Hexagonal Lu2GdNi6Al9 from first principles

The starting structure is that of LuNi2Al3 (P6/mmm), with the Lu on one of its sites replaced by Gd.

Method
VASP relaxed the atoms and the lattice in PBE+U, with PBE PAW potentials (Al, Ni_pv, Gd, Lu_3), a 520 eV cutoff, Gaussian smearing of 0.1 eV, U = 6 eV on Gd f and 4×4×7 k-points along the computed cell's own vectors. The spins are collinear and spin–orbit coupling is left out, so no moment has an orbital part. An atom's moment is the part within a sphere round it, so the atoms' moments needn't add up to the cell's.

Computing times, on virtual CPUs of a shared Intel Xeon server
Method | k-points | Work | Runs | Total CPU time
PBE+U (VASP) | 4×4×7 | 1 cell of 18 atoms, relaxed | 3 | 95 min
A total includes any relaxation, mostly from another method's geometry, and further runs for band edges, spin states, other properties or references, whose cells and meshes can differ.

The PBE+U formation energy is against the pure elements, each relaxed by the same method, and has no fitted corrections. In a test on known compounds, such values lay typically 0.05 eV per atom from measured enthalpies, and over 0.18 in one case of ten. It doesn't show whether the crystal is stable against other compounds.

Results
Net spin moment of the 18-atom cell: PBE+U gives 7.20 μB
Formation energy: PBE+U gives −0.637 eV/atom
Volume: PBE+U gives 15.70 Å³ per atom

In PBE+U the state given has parallel spins, and no gap or one of under 0.1 eV. Its spins started with sizes of 1.5 μB on Ni and 7 μB on Gd. The crystal was first relaxed from a start with the spin of Gd opposed to those of the 3d metals, and one other pattern of signs was then tried at that geometry. That ended with much the same moments as the first. An order that wasn't tried may lie lower. The relaxation kept the symmetry of the atoms and their starting spins. Any distortions of under 0.02 Å were then averaged out.

Structure
The crystal is hexagonal, P6/mmm (No. 191), with a = 8.975 Å, c = 4.052 Å. These and the sites are of the conventional cell, and the computed one has 18 atoms.

Element | Site | Position | Spin moment in PBE+U (μB)
Al | 3f | 0, 1/2, 0 | 0.00
Al | 6k | 0, 0.2992, 1/2 | 0.00
Ni | 6l | 0.1843, 0.3686, 0 | −0.01
Gd | 1a | 0, 0, 0 | 6.93
Lu | 2d | 1/3, 2/3, 1/2 | 0.00